Relaxed structures: In4CN3

One point defect at a time was put into In4CN3: C vacancy; N-on-C antisite; N interstitial. The perfect cell has 32 atoms. Its lattice was held, and the atoms relaxed.

A neutral C vacancy in In4CN3 (Pm-3m), 32-atom cell, relaxed in PBEsol (VASP):
{"group": "Im-3m", "cell": {"a": 9.356}, "sites": [["C", "6b", 0, 0, 0.5], ["In", "8c", 0.25, 0.25, 0.25], ["In", "12d", 0, 0.25, 0.5], ["In", "12e", 0, 0, 0.2619], ["N", "24h", 0, 0.2439, 0.2439]]}

A neutral N-on-C antisite in In4CN3 (Pm-3m), 32-atom cell, relaxed in PBEsol (VASP):
{"group": "Im-3m", "cell": {"a": 9.356}, "sites": [["C", "6b", 0, 0, 0.5], ["In", "8c", 0.25, 0.25, 0.25], ["In", "12d", 0, 0.25, 0.5], ["In", "12e", 0, 0, 0.2498], ["N", "2a", 0, 0, 0], ["N", "24h", 0, 0.2482, 0.2482]]}

A neutral N interstitial in In4CN3 (Pm-3m), 32-atom cell, relaxed in PBEsol (VASP):
{"group": "R3m", "cell": {"a": 13.231, "c": 8.103}, "sites": [["C", "3a", 0, 0, 0.9361], ["C", "9b", 0.1669, 0.3339, 0.3415], ["In", "3a", 0, 0, 0.5066], ["In", "9b", 0.0894, 0.1788, 0.1875], ["In", "9b", 0.1667, 0.3335, 0.8405], ["In", "9b", 0.1781, 0.089, 0.8271], ["In", "18c", 0.0827, 0.4159, 0.1736], ["N", "3a", 0, 0, 0.0876], ["N", "9b", 0.0843, 0.1686, 0.6719], ["N", "9b", 0.1683, 0.0842, 0.3421], ["N", "18c", 0.0002, 0.2449, 0.0076]]}
